Relaxed structures: Pb2SnTiO6

Shear strain was applied to Pb2SnTiO6 between [100] and [001]. The strain is the decrease of the right angle between them, in hundredths of a radian. Indices refer to the conventional cell of the ordered crystal (Pmm2). On the tetragonal axes of the simpler crystal in which Ti and Sn aren't told apart, [001] is of the type <001> and [100] is of the type <100>. Only the atoms relaxed in the strained cells.

Pb2SnTiO6 (Pmm2), +2.25% shear strain between [100] and [001], relaxed in PBE (VASP):
{"group": "Pm", "cell": {"a": 3.875, "b": 7.747, "c": 4.959, "beta": 91.29}, "sites": [["O", "1a", 0.0011, 0, 0.4684], ["O", "1a", 0.5115, 0, 0.0056], ["O", "1b", 0.0007, 0.5, 0.4853], ["O", "1b", 0.5058, 0.5, 0.9465], ["O", "2c", 0.5042, 0.2547, 0.4785], ["Pb", "2c", 0.9859, 0.2512, 0.1561], ["Sn", "1a", 0.504, 0, 0.6091], ["Ti", "1b", 0.4969, 0.5, 0.5963]]}

Pb2SnTiO6 (Pmm2), +4.5% shear strain between [100] and [001], relaxed in PBE (VASP):
{"group": "Pm", "cell": {"a": 3.876, "b": 7.747, "c": 4.96, "beta": 92.58}, "sites": [["O", "1a", 0.0021, 0, 0.4688], ["O", "1a", 0.5202, 0, 0.0051], ["O", "1b", 0.0015, 0.5, 0.4861], ["O", "1b", 0.5106, 0.5, 0.9471], ["O", "2c", 0.5084, 0.2549, 0.4787], ["Pb", "2c", 0.9734, 0.2514, 0.1557], ["Sn", "1a", 0.5078, 0, 0.6084], ["Ti", "1b", 0.4941, 0.5, 0.5963]]}

Pb2SnTiO6 (Pmm2), +6.75% shear strain between [100] and [001], relaxed in PBE (VASP):
{"group": "Pm", "cell": {"a": 3.877, "b": 7.747, "c": 4.961, "beta": 93.87}, "sites": [["O", "1a", 0.0026, 0, 0.4694], ["O", "1a", 0.5254, 0, 0.0045], ["O", "1b", 0.0023, 0.5, 0.4866], ["O", "1b", 0.5148, 0.5, 0.9476], ["O", "2c", 0.512, 0.255, 0.479], ["Pb", "2c", 0.9636, 0.2516, 0.1552], ["Sn", "1a", 0.5115, 0, 0.6076], ["Ti", "1b", 0.4922, 0.5, 0.5962]]}
